Relaxed structures: In3GaAs4

In In3GaAs4, every As atom was replaced by N, P or Sb. Each began in the structure of In3GaAs4, and the atoms and the lattice relaxed within its symmetry.

In3GaAs4 (P-4m2), relaxed in r2SCAN (our DFT code):
{"group": "P-4m2", "cell": {"a": 4.237, "c": 12.027}, "sites": [["As", "2g", 0, 0.5, 0.389], ["As", "2g", 0, 0.5, 0.8706], ["Ga", "1d", 0, 0, 0.5], ["In", "1a", 0, 0, 0], ["In", "2f", 0.5, 0.5, 0.2588]]}

In3GaN4 (P-4m2), relaxed in LDA (CP2K):
{"group": "P-4m2", "cell": {"a": 3.413, "c": 9.744}, "sites": [["Ga", "1d", 0, 0, 0.5], ["In", "1a", 0, 0, 0], ["In", "2f", 0.5, 0.5, 0.2637], ["N", "2g", 0, 0.5, 0.3964], ["N", "2g", 0, 0.5, 0.8681]]}

In3GaP4 (P-4m2), relaxed in r2SCAN (our DFT code):
{"group": "P-4m2", "cell": {"a": 4.089, "c": 11.632}, "sites": [["Ga", "1d", 0, 0, 0.5], ["In", "1a", 0, 0, 0], ["In", "2f", 0.5, 0.5, 0.2594], ["P", "2g", 0, 0.5, 0.3899], ["P", "2g", 0, 0.5, 0.8703]]}

In3GaP4 (P-4m2), relaxed in LDA (CP2K):
{"group": "P-4m2", "cell": {"a": 4.047, "c": 11.496}, "sites": [["Ga", "1d", 0, 0, 0.5], ["In", "1a", 0, 0, 0], ["In", "2f", 0.5, 0.5, 0.2593], ["P", "2g", 0, 0.5, 0.3899], ["P", "2g", 0, 0.5, 0.8703]]}

In3GaSb4 (P-4m2), relaxed in LDA (CP2K):
{"group": "P-4m2", "cell": {"a": 4.502, "c": 12.729}, "sites": [["Ga", "1d", 0, 0, 0.5], ["In", "1a", 0, 0, 0], ["In", "2f", 0.5, 0.5, 0.2576], ["Sb", "2g", 0, 0.5, 0.3871], ["Sb", "2g", 0, 0.5, 0.8712]]}

In3GaP4 (P-4m2), held on the lattice of In3GaAs4, relaxed in r2SCAN (our DFT code):
{"group": "P-4m2", "cell": {"a": 4.237, "c": 12.027}, "sites": [["Ga", "1d", 0, 0, 0.5], ["In", "1a", 0, 0, 0], ["In", "2f", 0.5, 0.5, 0.2587], ["P", "2g", 0, 0.5, 0.3888], ["P", "2g", 0, 0.5, 0.8706]]}

In3GaP4 (P-4m2), held on the lattice of In3GaAs4, relaxed in PBEsol (our DFT code):
{"group": "P-4m2", "cell": {"a": 4.228, "c": 11.986}, "sites": [["Ga", "1d", 0, 0, 0.5], ["In", "1a", 0, 0, 0], ["In", "2f", 0.5, 0.5, 0.2586], ["P", "2g", 0, 0.5, 0.3886], ["P", "2g", 0, 0.5, 0.8707]]}

In3GaP4 (P-4m2), held on the lattice of In3GaAs4, relaxed in LDA (CP2K):
{"group": "P-4m2", "cell": {"a": 4.2, "c": 11.907}, "sites": [["Ga", "1d", 0, 0, 0.5], ["In", "1a", 0, 0, 0], ["In", "2f", 0.5, 0.5, 0.2586], ["P", "2g", 0, 0.5, 0.3886], ["P", "2g", 0, 0.5, 0.8707]]}
